Crystal record: Hf3TaRh4 (Cm)

Hf3TaRh4 was derived from TaRh (P21/m) by replacing 75% of the Ta by Hf in an ordered pattern.

How was it computed?
The DFT code relaxed the cell in PBEsol, with the DFT code's soft PAW datasets, plane waves to 420 eV, Gaussian smearing of 0.1 eV. A copy was also relaxed with the machine-learned potential PET-OMat-S and r2SCAN.

Computing times, on virtual CPUs of a shared AMD EPYC server
Method | k-points | One run
PBEsol | 8×8×7 | 2.5 min on 1 CPU
r2SCAN | 8×8×7 | 2.6 min on 1 CPU
PET-OMat-S | n/a | under 1 s on 1 CPU
One run is the wall time to compute the 8-atom cell from scratch, at fixed geometry with those k-points, plus any analysis of its bands, orbitals and charges, which differs between methods.

The density of states is a broadened average over interpolated bands, and can be 20% or more from the value at the Fermi level itself.

Where are the atoms?
The crystal is monoclinic (Cm). Its primitive cell in POSCAR format:
Hf3TaRh4
1.0
-3.0743 4.3884 0.2034
-3.0743 -4.3884 0.2034
2.1814 0 4.8517
Rh Hf Ta
4 3 1
Direct
0.3242 0.0689 0.8141
0.8189 0.5742 0.8141
0.171 0.421 0.1755
0.6854 0.9354 0.1949
0.2106 0.9537 0.2855
0.7037 0.4606 0.2855
0.2919 0.5419 0.7128
0.7943 0.0443 0.7175

What is known of its stability?
At 0 K, PBEsol finds no imaginary vibration at the zone centre. Its PBEsol energy of mixing from TaRh and HfRh in the P21/m structure is +20 meV/atom.

What does the calculation predict?
Property | PBEsol | PET-OMat-S | r2SCAN
Formation energy (eV/atom) | −0.720 | −0.751 | −0.786
Volume per atom (Å³) | 16.85 | 17.43 | 17.15
Bulk modulus (GPa) | 194 | 187 | 193
Density of states within 0.4 eV of E_F (states/eV per atom) | 0.63 | n/a | 0.58
Shear modulus (GPa) | 42 | 49 | 42
Debye temperature from elasticity (K) | 228 | 248 | 228

It has no band gap in PBEsol, and the states at the Fermi level are mainly Hf d, Rh d and Ta d.